Y2LuAs3 (Immm)

This crystal was modelled from YAs (Fm-3m) by replacing 33.3% of the Y by Lu in an ordered pattern.

How was it computed?
Structure relaxed by PBE in the program VASP. Relaxed separately: the machine-learned potential PET-OMat-S.

Computing times, on virtual CPUs of a shared server
Method | k-points | One run
PBE (VASP) | 10×10×10 | 2.2 min on 4 CPUs
r2SCAN (VASP) | 10×10×10 | 6 min on 6 CPUs
PET-OMat-S | n/a | under 1 s on 1 CPU
One run is the wall time to compute the 6-atom cell from scratch, at fixed geometry with those k-points, plus any analysis of its bands, orbitals and charges, which differs between methods.

The plasma energy is the unscreened one, from the bands' slopes on the Fermi surface, which was sampled on a fine grid of its own, and not on the k-mesh. It is not the plasmon's energy, which is shifted by transitions between bands. Among metals that have been measured, Drude fits to optical data mostly come within 10% of such values for simple and noble metals. They are up to about 40% lower for transition metals and their compounds, and lower still for strongly correlated ones. The mean over directions is a root mean square. The product ρλ of resistivity and mean free path follows from the Fermi surface alone, which was sampled on a fine grid of its own, and not on the k-mesh. It assumes one mean free path λ for all electrons, and gives neither ρ nor λ by itself. The smaller it is, the less resistivity a thin film's or wire's surfaces add. As a guide to real films it is rough: among metals that have been measured, fits to resistivity against thickness match it for some, and are larger for most, at times tenfold. The mean over directions is a harmonic one.

Where are the atoms?
The crystal is orthorhombic (Immm). Its primitive cell in extended XYZ format, in Å:
6
Lattice="0 2.8933 2.8933 5.788 0 0 -2.894 2.8921 -5.7854" pbc="T T T"
As 2.894 0 0
As 2.894 2.918 -2.918
As 0 2.868 0.025
Lu 0 0 0
Y 0 2.888 -2.888
Y 2.894 2.897 -0.004

What does the calculation predict?
Property | Method and value
Formation energy (eV/atom) | PBE gives −1.517, PET-OMat-S gives −1.520
Volume per atom (Å³) | PBE gives 24.22, PET-OMat-S gives 24.27
Drude plasma energy (mean over directions), in eV | PBE gives 2.40
Resistivity times mean free path, ρλ (mean over directions), in 10⁻¹⁶ Ω m² | PBE gives 59.5

It has no band gap in PBE, and the states at the Fermi level are mainly As p and Y d.

What is known of its stability?
At 0 K, PET-OMat-S finds no imaginary vibration in a supercell of 24 atoms.